Relaxed structures: SnPbGe2Si8

In SnPbGe2Si8, a fraction x of the Ge atoms was replaced by C. Every composition used one cell of 12 atoms with 2 of these sites, and the atoms and the lattice relaxed.

SnPbGe2Si8 (P1), relaxed in HISS:
12
Lattice="1.1583 -6.8081 -0.0016 -1.1804 -3.6876 -5.7318 6.9316 -0.0002 0.0002" pbc="T T T"
Si 4.413 -6.169 -5.34
Si 3.43 -4.061 -5.018
Si 1.228 -4.356 -4.163
Si 1.168 -9.167 -4.054
Ge 4.681 -2.855 -3.362
Sn 4.597 -7.36 -3.102
Si 2.151 -7.709 -2.512
Si 1.133 -5.632 -2.158
Si 5.847 -5.943 -1.331
Si 4.646 -3.926 -1.194
Ge 2.401 -4.462 -0.503
Pb 1.149 -2.115 -0.23

SnPbGeCSi8 (P1), relaxed in PBEsol:
12
Lattice="1.1552 -6.6531 -0.0203 -1.1298 -3.6112 -5.5305 6.6866 -0.0389 0.0143" pbc="T T T"
Si 4.192 -6.17 -5.185
Si 3.367 -4.039 -4.832
Si 1.199 -8.812 -4.249
Si 1.198 -4.233 -4.01
Ge 4.586 -2.876 -3.19
Sn 4.578 -7.227 -2.941
Si 2.082 -7.443 -2.521
Si 1.262 -5.296 -1.856
Si 5.695 -5.741 -1.208
Si 4.156 -3.988 -1.04
C 2.334 -4.431 -0.517
Pb 1.181 -2.295 -0.305

SnPbGeCSi8 (P1), relaxed in HSE06:
12
Lattice="1.1412 -6.6488 -0.0154 -1.1171 -3.6049 -5.5373 6.6921 -0.0238 -0.012" pbc="T T T"
Si 4.225 -6.141 -5.209
Si 3.372 -4.018 -4.868
Si 1.195 -8.808 -4.239
Si 1.21 -4.245 -4.03
Ge 4.572 -2.842 -3.225
Sn 4.554 -7.192 -2.972
Si 2.095 -7.46 -2.49
Si 1.262 -5.298 -1.856
Si 5.691 -5.728 -1.235
Si 4.165 -3.961 -1.059
C 2.334 -4.414 -0.512
Pb 1.169 -2.301 -0.303

SnPbGeCSi8 (P1), relaxed in HISS:
12
Lattice="1.1338 -6.6162 -0.0156 -1.1123 -3.5879 -5.5149 6.6655 -0.0208 -0.0143" pbc="T T T"
Si 4.216 -6.109 -5.188
Si 3.359 -3.995 -4.851
Si 1.184 -8.767 -4.218
Si 1.204 -4.23 -4.02
Ge 4.547 -2.822 -3.218
Sn 4.529 -7.157 -2.964
Si 2.09 -7.431 -2.471
Si 1.255 -5.272 -1.848
Si 5.662 -5.702 -1.238
Si 4.15 -3.934 -1.06
C 2.322 -4.383 -0.509
Pb 1.165 -2.29 -0.298

SnPbC2Si8 (P1), relaxed in PBEsol:
12
Lattice="1.3431 -6.5121 -0.1317 -1.2238 -3.6124 -5.3411 6.4991 -0.2632 0.312" pbc="T T T"
Si 3.611 -6.231 -4.575
Si 3.34 -3.918 -4.156
Si 1.045 -8.847 -4.103
Si 1.075 -4.228 -3.859
Si 2.206 -7.202 -2.89
C 4.444 -3.063 -2.858
Sn 4.861 -7.566 -2.621
Si 1.387 -5.276 -1.847
Si 4.203 -3.937 -1.104
Si 5.702 -5.772 -0.964
C 2.437 -4.471 -0.539
Pb 1.166 -2.342 -0.38

SnPbC2Si8 (P1), relaxed in HSE06:
12
Lattice="1.3443 -6.4922 -0.101 -1.2218 -3.5756 -5.3363 6.5373 -0.257 0.2981" pbc="T T T"
Si 3.634 -6.202 -4.538
Si 3.355 -3.881 -4.162
Si 1.054 -8.796 -4.075
Si 1.094 -4.193 -3.844
Si 2.227 -7.15 -2.88
C 4.469 -3.027 -2.86
Sn 4.871 -7.533 -2.603
Si 1.389 -5.24 -1.831
Si 4.229 -3.923 -1.093
Si 5.749 -5.767 -0.955
C 2.453 -4.449 -0.524
Pb 1.172 -2.326 -0.383

SnPbC2Si8 (P1), relaxed in HISS:
12
Lattice="1.3372 -6.457 -0.0977 -1.2163 -3.5541 -5.3109 6.5205 -0.252 0.2915" pbc="T T T"
Si 3.63 -6.173 -4.51
Si 1.047 -8.742 -4.054
Si 3.348 -3.86 -4.148
Si 1.094 -4.166 -3.829
Si 2.223 -7.11 -2.863
C 4.453 -3.001 -2.851
Sn 4.852 -7.493 -2.592
Si 1.382 -5.207 -1.822
Si 4.218 -3.9 -1.087
Si 5.734 -5.742 -0.959
C 2.441 -4.414 -0.523
Pb 1.176 -2.308 -0.38
